Computed properties of Au4Ca4BiSb3 (P-43m)

Au4Ca4BiSb3 was built from AuSnBi (F-43m) by replacing Sn by Ca, then replacing 75% of the Bi by Sb in an ordered pattern.

How was it computed?
The DFT code relaxed the cell in r2SCAN, with the DFT code's soft PAW datasets, plane waves to 500 eV, Gaussian smearing of 0.1 eV. A copy was also relaxed with the hybrid HSE06, PBEsol and the machine-learned potential PET-MAD-S 1.6.

Computing times, on virtual CPUs of a shared AMD EPYC server
Method | k-points | One run
r2SCAN | 5×5×5 | 67 s on 1 CPU
PBEsol | 5×5×5 | 41 s on 1 CPU
HSE06 | 5×5×5 | 66 s on 8 CPUs
PET-MAD-S 1.6 | n/a | under 1 s on 1 CPU
One run is the wall time to compute the 12-atom cell from scratch, at fixed geometry with those k-points, plus any analysis of its bands, orbitals and charges, which differs between methods.

HSE06 tends to make a metal's bands too wide and its moments too large, so a GGA is often nearer to measurement. The density of states is a broadened average over interpolated bands, and can be 20% or more from the value at the Fermi level itself.

Where are the atoms?
data_Au4Ca4BiSb3
_symmetry_space_group_name_H-M 'P-43m'
_symmetry_Int_Tables_number 215
_cell_length_a 6.801
_cell_length_b 6.801
_cell_length_c 6.801
_cell_angle_alpha 90
_cell_angle_beta 90
_cell_angle_gamma 90
loop_
_atom_site_label
_atom_site_fract_x
_atom_site_fract_y
_atom_site_fract_z
Ca1 0 0.5 0.5
Ca2 0 0 0
Au1 0.246 0.246 0.246
Sb1 0 0 0.5
Bi1 0.5 0.5 0.5

What is known of its stability?
At 0 K, r2SCAN finds no imaginary vibration at the zone centre.

What does the calculation predict?
Property | r2SCAN | HSE06 | PBEsol | PET-MAD-S 1.6
Formation energy (eV/atom) | −0.888 | −0.846 | −0.805 | −0.880
Volume per atom (Å³) | 26.21 | 26.25 | 25.50 | 26.26
Bulk modulus (GPa) | n/a | 61 | 64 | 57
Density of states within 0.4 eV of E_F (states/eV per atom) | 0.08 | 0.04 | 0.10 | n/a
Shear modulus (GPa) | n/a | 30 | 31 | 30
Debye temperature from elasticity (K) | n/a | 218 | 217 | 216

It has no band gap in r2SCAN. It has none in HSE06 either.